Computed properties of Hg2Zn3SeS2Te2 (Cm)

This crystal was derived from Mg2Zn3Se3Te2 (Cm; itself made from ZnSe by substitution) by replacing Mg by Hg, then replacing 66.7% of the Se by S in an ordered pattern.

Method
HSE06: hybrid DFT (VASP), gave the structure
r2SCAN: meta-GGA DFT (VASP), relaxed for itself
PET-OMat-S: machine-learned potential, relaxed for itself

Computing times, on virtual CPUs of a shared Intel Xeon server
Method | k-points | One run
HSE06 (VASP) | 3×3×3 | 6.4 min on 12 CPUs
r2SCAN (VASP) | 6×6×6 | 4.6 min on 8 CPUs
PET-OMat-S | n/a | under 1 s on 1 CPU
One run is the wall time to compute the 10-atom cell from scratch, at fixed geometry with those k-points, plus any analysis of its bands, orbitals and charges, which differs between methods. Semilocal runs correct the energies, forces and stresses of HSE06 (VASP) for a coarse k-mesh, and a single run's time leaves them out.

Spin-orbit coupling is left out of the properties listed below, though the crystal holds Hg and Te. The formation energy's elemental references include the S8 molecule. The HSE06 k-mesh is coarse, which can put its gap about 0.1 eV off.

Structure
The crystal is monoclinic, Cm (No. 8), with a = 13.952 Å, b = 4.203 Å, c = 10.349 Å, β = 119.9°. Its sites are Hg 2a (0.8034, 0, 0.1849), 2a (0.1918, 0, 0.7882); Zn 2a (0.9825, 0, 0.9870), 2a (0.6242, 0, 0.4234), 2a (0.3942, 0, 0.6129); S 2a (0.2069, 0, 0.5461), 2a (0.7985, 0, 0.9341); Se 2a (0.9877, 0, 0.7506); Te 2a (0.5904, 0, 0.1464), 2a (0.4204, 0, 0.3765).

Properties
Band gap (eV): HSE06 gives 0.86, r2SCAN gives 0.39
Formation energy (eV/atom): HSE06 gives −0.537, r2SCAN gives −0.509, PET-OMat-S gives −0.415
Volume per atom (Å³): HSE06 gives 26.31, r2SCAN gives 26.07, PET-OMat-S gives 27.03
Bulk modulus (GPa): PET-OMat-S gives 47

In HSE06 the gap is nearly direct. vdW-DF2 typically makes a semiconductor's gap 1.0 eV too narrow. VdW-DF2 in the program VASP disagrees on the band gap, giving 0.00 eV. PBEsol in the program VASP disagrees on the band gap, giving 0.00 eV.

Stability
At 0 K, PET-OMat-S finds no imaginary vibration in a supercell of 80 atoms.